Computed properties of GeHfO3 (I4/m)

The starting structure is that of PbTiO3 (I4/m), with Pb replaced by Ge and Ti replaced by Hf.

Structure relaxed by PBEsol in the program VASP. Also run on that structure: the hybrid HSE06@PBE (GPAW) and r2SCAN+rVV10 (VASP). Relaxed separately: the machine-learned potential SevenNet-0.

Computing times, on virtual CPUs of a shared server
Method | k-points | One run
PBEsol (VASP) | 5×5×5 | not given
r2SCAN+rVV10 (VASP) | 5×5×5 | not given
HSE06@PBE (GPAW) | 3×3×3 | 9.6 min on 8 CPUs
SevenNet-0 | n/a | under 1 s on 1 CPU
One run is the wall time to compute the 20-atom cell from scratch, at fixed geometry with those k-points, plus any analysis of its bands, orbitals and charges, which differs between methods.

A machine-learned potential finds that this structure, once disturbed, distorts and gains at least 75 meV per atom. The HSE06@PBE k-mesh misses a band edge, which was reached by a step of 0.31 eV along the PBEsol bands.

data_GeHfO3
_symmetry_space_group_name_H-M 'I4/m'
_symmetry_Int_Tables_number 87
_cell_length_a 12.658
_cell_length_b 12.658
_cell_length_c 3.844
_cell_angle_alpha 90
_cell_angle_beta 90
_cell_angle_gamma 90
loop_
_atom_site_label
_atom_site_fract_x
_atom_site_fract_y
_atom_site_fract_z
O1 0.4708 0.1015 0
O2 0.2269 0.0633 0
O3 0.1753 0.2984 0
Ge1 0.3109 0.3525 0
Hf1 0.0281 0.3481 0

Hf has 6 O at 1.92 to 2.47 Å.

Property | Method and value
Band gap (eV) | PBEsol gives 1.85, HSE06@PBE gives 3.01, r2SCAN+rVV10 gives 2.24
Formation energy (eV/atom) | PBEsol gives −2.469, SevenNet-0 gives −2.491
Volume per atom (Å³) | PBEsol gives 15.40, SevenNet-0 gives 16.93
Harmonic-mean electron mass (m_e) | PBEsol gives 0.432

In PBEsol the gap is direct; the valence edge is mainly O p and Ge s; the conduction edge is mainly Ge p.

At 0 K, SevenNet-0 finds it unstable, with imaginary vibration at the zone centre (down to 172i cm⁻¹).